Tetragonal InBAl2Sb4 from first principles

This crystal was modelled from InGaAl2Sb4 (I-4; itself made from InSb by substitution) by replacing Ga by B.

The geometry is from r2SCAN (our DFT code, 500 eV cutoff) under symmetry constraints. Values from the hybrid HSE06 (our DFT code) and PBEsol (our DFT code) follow a separate relaxation.

Computing times, on virtual CPUs of a shared AMD EPYC server
Method | k-points | One run
r2SCAN (our DFT code) | 8×8×8 | 2.8 min on 1 CPU
PBEsol (our DFT code) | 8×8×8 | 1.8 min on 1 CPU
LAK (VASP) | 8×8×8 | not given
HSE06 (our DFT code) | 8×8×8 | 65 s on 16 CPUs
HISS (our DFT code) | 8×8×8 | 72 s on 16 CPUs
One run is the wall time to compute the 8-atom cell from scratch, at fixed geometry with those k-points, plus any analysis of its bands, orbitals and charges, which differs between methods.

Spin-orbit coupling is left out of the properties listed below, though the crystal holds Sb.

data_InBAl2Sb4
_symmetry_space_group_name_H-M 'I-4'
_symmetry_Int_Tables_number 82
_cell_length_a 6.04
_cell_length_b 6.04
_cell_length_c 12.064
_cell_angle_alpha 90
_cell_angle_beta 90
_cell_angle_gamma 90
loop_
_atom_site_label
_atom_site_fract_x
_atom_site_fract_y
_atom_site_fract_z
Al1 0 0.5 0.25
Al2 0 0 0.5
B1 0.5 0 0.25
In1 0 0 0
Sb1 0.2875 0.2324 0.1384

Al has 4 Sb at 2.65 to 2.73 Å; In has 4 Sb at 2.79 Å; B has 4 Sb at 2.33 Å.

At 0 K, r2SCAN finds no imaginary vibration at the zone centre.

Property | Method and value
Band gap (eV) | r2SCAN gives 0.77, HSE06 gives 1.09, PBEsol gives 0.52
Formation energy (eV/atom) | r2SCAN gives −0.017, HSE06 gives −0.021, PBEsol gives 0.098
Volume per atom (Å³) | r2SCAN gives 27.50, HSE06 gives 27.29, PBEsol gives 27.08
Harmonic-mean hole mass (m_e) | r2SCAN gives 0.15, HSE06 gives 0.16
Highest TO phonon at Γ (cm⁻¹) | r2SCAN gives 503, PBEsol gives 512

In r2SCAN the valence edge is mainly Sb p. vdW-DF2 typically makes a semiconductor's gap 1.0 eV too narrow. VdW-DF2 in the program VASP disagrees on the band gap, giving 0.00 eV.